Relaxed structures: Pd5Se4

Films of Pd5Se4 were cut with (001), (010) or (100) faces. Each has the bulk's composition, and bare surfaces. The in-plane lattice was held at the bulk's, and all atoms relaxed.

The (001) surface of Pd5Se4 (P21/c), 10.8 Å film, relaxed in PBEsol:
18
Lattice="6.6184 0 0 0 4.5801 0 0 0 22.2454" pbc="T T F"
Pd 4.319 0.772 6.717
Se 2.371 2.16 6.801
Se 6.271 3.957 6.909
Pd 0.996 0.763 8.401
Pd 3.235 3.774 8.434
Pd 5.454 2.315 8.476
Se 4.557 0.597 9.935
Se 1.881 2.436 9.954
Pd 6.555 3.836 10.331
Pd 3.246 1.546 11.915
Se 1.302 0.146 12.292
Se 5.244 2.887 12.31
Pd 4.347 0.025 13.769
Pd 6.566 1.483 13.811
Pd 2.186 3.053 13.845
Se 3.53 1.667 15.336
Se 0.811 4.45 15.445
Pd 5.482 3.062 15.529

The (001) surface of Pd5Se4 (P21/c), 10.8 Å film, relaxed in r2SCAN:
18
Lattice="6.6694 0 0 0 4.6442 0 0 0 22.2454" pbc="T T F"
Pd 4.371 0.769 6.698
Se 2.424 2.183 6.752
Se 6.332 4.01 6.876
Pd 1.01 0.785 8.375
Pd 3.272 3.817 8.407
Pd 5.503 2.348 8.452
Se 4.595 0.607 9.918
Se 1.891 2.483 9.94
Pd 6.607 3.898 10.305
Pd 3.269 1.576 11.94
Se 1.315 0.161 12.305
Se 5.281 2.929 12.327
Pd 4.373 0.026 13.793
Pd 6.604 1.494 13.838
Pd 2.197 3.107 13.87
Se 3.544 1.688 15.37
Pd 5.505 3.091 15.547
Se 0.783 4.505 15.493

The (010) surface of Pd5Se4 (P21/c), 9.2 Å film, relaxed in PBEsol:
36
Lattice="11.0686 0.0001 0 -1.3689 6.4753 0 0 0 21.4133" pbc="T T F"
Se -0.175 5.759 6.511
Se 3.754 3.419 6.944
Pd 8.464 5.266 7.073
Pd 0.104 1.416 7.178
Pd 2.77 1.154 7.372
Se 6.593 3.759 7.484
Pd 1.801 4.769 7.488
Se 8.98 0.818 7.908
Pd -0.701 4.239 8.614
Se 4.676 0.775 8.753
Se 1.23 2.781 8.826
Pd 4.736 4.656 8.824
Pd 7.001 1.77 9.005
Pd 10.755 0.198 9.526
Se 8.523 3.45 10.009
Pd 2.478 5.403 10.063
Se 5.768 6.143 10.468
Pd 5.004 2.504 10.551
Pd -0.53 2.504 10.862
Se 0.234 6.143 10.945
Se 2.989 3.45 11.405
Pd 8.013 5.403 11.351
Pd 5.221 0.198 11.887
Pd 1.467 1.77 12.408
Se 6.764 2.781 12.587
Pd -0.798 4.656 12.59
Se 10.21 0.775 12.661
Pd 4.834 4.239 12.8
Se 3.446 0.818 13.505
Se 1.058 3.759 13.93
Pd 7.336 4.769 13.925
Pd 8.304 1.154 14.041
Pd 5.638 1.416 14.235
Pd 2.93 5.266 14.34
Se 9.288 3.419 14.47
Se 5.359 5.759 14.902

The (010) surface of Pd5Se4 (P21/c), 9.2 Å film, relaxed in r2SCAN:
36
Lattice="11.1958 -0.0356 0 -1.4055 6.5196 0 0 0 21.4133" pbc="T T F"
Se -0.186 5.698 6.301
Se 3.628 3.442 6.879
Pd 8.574 5.283 6.987
Pd 2.942 1.058 7.119
Pd 0.26 1.281 7.118
Se 6.709 3.795 7.394
Pd 1.614 4.627 7.467
Se 9.215 0.809 7.876
Se 4.802 0.772 8.57
Pd -0.844 4.358 8.742
Pd 4.795 4.718 8.679
Pd 7.139 1.848 8.933
Se 0.964 2.746 8.89
Pd 10.927 0.234 9.6
Pd 2.537 5.508 9.976
Se 8.6 3.454 10.151
Pd 4.989 2.525 10.342
Se 5.85 6.22 10.378
Se 0.252 6.238 11.036
Pd 10.587 2.507 11.072
Se 3.003 3.472 11.263
Pd 8.135 5.49 11.438
Pd 5.33 0.251 11.813
Pd 1.541 1.866 12.48
Se 6.562 2.728 12.524
Pd 4.754 4.34 12.671
Pd -0.803 4.736 12.735
Se 10.4 0.754 12.843
Se 3.617 0.826 13.537
Pd 7.212 4.609 13.946
Se 1.111 3.813 14.019
Pd 8.54 1.04 14.295
Pd 5.857 1.263 14.295
Pd 2.976 5.301 14.426
Se 9.225 3.424 14.534
Se 5.411 5.68 15.112

The (100) surface of Pd5Se4 (P21/c), 12.9 Å film, relaxed in PBEsol:
36
Lattice="4.5801 0 0 0 11.0686 0 0 0 25.7625" pbc="T T F"
Se 2.855 2.578 6.974
Se 4.015 8.112 6.974
Pd 3.897 4.616 7.605
Pd 2.974 10.151 7.605
Pd 0.747 2.494 8.276
Pd 1.543 8.028 8.276
Se 1.545 0.325 9.048
Se 0.745 5.86 9.048
Pd 2.361 4.206 9.69
Pd 4.509 9.741 9.69
Se 3.953 2.533 10.292
Se 2.918 8.067 10.292
Pd 2.945 0.342 11.074
Pd 3.925 5.876 11.074
Pd 0.791 3.761 11.797
Pd 1.499 9.295 11.797
Se 2.024 1.894 12.85
Se 0.266 7.428 12.85
Se 2.556 5.068 12.913
Se 4.314 10.602 12.913
Pd 3.789 3.201 13.965
Pd 3.081 8.735 13.965
Pd 0.655 1.085 14.689
Pd 1.635 6.619 14.689
Se 0.628 4.429 15.471
Se 1.662 9.963 15.471
Pd 2.219 2.755 16.072
Pd 0.071 8.29 16.072
Se 3.835 1.102 16.714
Se 3.035 6.636 16.714
Pd 3.833 4.468 17.487
Pd 3.037 10.002 17.487
Pd 0.684 2.345 18.158
Pd 1.607 7.879 18.158
Se 1.725 4.384 18.789
Se 0.565 9.918 18.789
